Relaxed structures: BaSrMg5Ag5

In BaSrMg5Ag5, every Ag atom was replaced by Cu, Cd, Au or Hg. Each began in the structure of BaSrMg5Ag5, and the atoms and the lattice relaxed within its symmetry.

BaSrMg5Cu5 (Pmmm), relaxed in PBEsol (VASP):
{"group": "Pmmm", "cell": {"a": 4.28, "b": 5.983, "c": 9.789}, "sites": [["Ba", "1a", 0, 0, 0], ["Cu", "1f", 0.5, 0.5, 0], ["Cu", "2q", 0, 0, 0.3373], ["Cu", "2r", 0, 0.5, 0.1325], ["Mg", "1d", 0.5, 0, 0.5], ["Mg", "4v", 0.5, 0.2572, 0.2393], ["Sr", "1g", 0, 0.5, 0.5]]}

BaSrMg5Cd5 (Pmmm), relaxed in PBEsol (VASP):
{"group": "Pmmm", "cell": {"a": 4.808, "b": 6.131, "c": 10.473}, "sites": [["Ba", "1a", 0, 0, 0], ["Cd", "1f", 0.5, 0.5, 0], ["Cd", "2q", 0, 0, 0.3383], ["Cd", "2r", 0, 0.5, 0.173], ["Mg", "1d", 0.5, 0, 0.5], ["Mg", "4v", 0.5, 0.251, 0.2472], ["Sr", "1g", 0, 0.5, 0.5]]}

BaSrMg5Au5 (Pmmm), relaxed in PBEsol (VASP):
{"group": "Pmmm", "cell": {"a": 4.45, "b": 5.947, "c": 10.195}, "sites": [["Au", "1f", 0.5, 0.5, 0], ["Au", "2q", 0, 0, 0.3347], ["Au", "2r", 0, 0.5, 0.176], ["Ba", "1a", 0, 0, 0], ["Mg", "1d", 0.5, 0, 0.5], ["Mg", "4v", 0.5, 0.254, 0.2435], ["Sr", "1g", 0, 0.5, 0.5]]}

BaSrMg5Hg5 (Pmmm), relaxed in PBEsol (VASP):
{"group": "Pmmm", "cell": {"a": 4.747, "b": 6.099, "c": 10.477}, "sites": [["Ba", "1a", 0, 0, 0], ["Hg", "1f", 0.5, 0.5, 0], ["Hg", "2q", 0, 0, 0.3372], ["Hg", "2r", 0, 0.5, 0.1838], ["Mg", "1d", 0.5, 0, 0.5], ["Mg", "4v", 0.5, 0.2505, 0.2444], ["Sr", "1g", 0, 0.5, 0.5]]}

BaSrMg5Hg5 (Pmmm), held on the lattice of BaSrMg5Ag5, relaxed in r2SCAN (VASP):
{"group": "Pmmm", "cell": {"a": 4.647, "b": 6.032, "c": 10.295}, "sites": [["Ba", "1a", 0, 0, 0], ["Hg", "1f", 0.5, 0.5, 0], ["Hg", "2q", 0, 0, 0.338], ["Hg", "2r", 0, 0.5, 0.1853], ["Mg", "1d", 0.5, 0, 0.5], ["Mg", "4v", 0.5, 0.2511, 0.2467], ["Sr", "1g", 0, 0.5, 0.5]]}

BaSrMg5Hg5 (Pmmm), held on the lattice of BaSrMg5Ag5, relaxed in PBEsol (VASP):
{"group": "Pmmm", "cell": {"a": 4.601, "b": 5.989, "c": 10.159}, "sites": [["Ba", "1a", 0, 0, 0], ["Hg", "1f", 0.5, 0.5, 0], ["Hg", "2q", 0, 0, 0.3375], ["Hg", "2r", 0, 0.5, 0.183], ["Mg", "1d", 0.5, 0, 0.5], ["Mg", "4v", 0.5, 0.2501, 0.2457], ["Sr", "1g", 0, 0.5, 0.5]]}
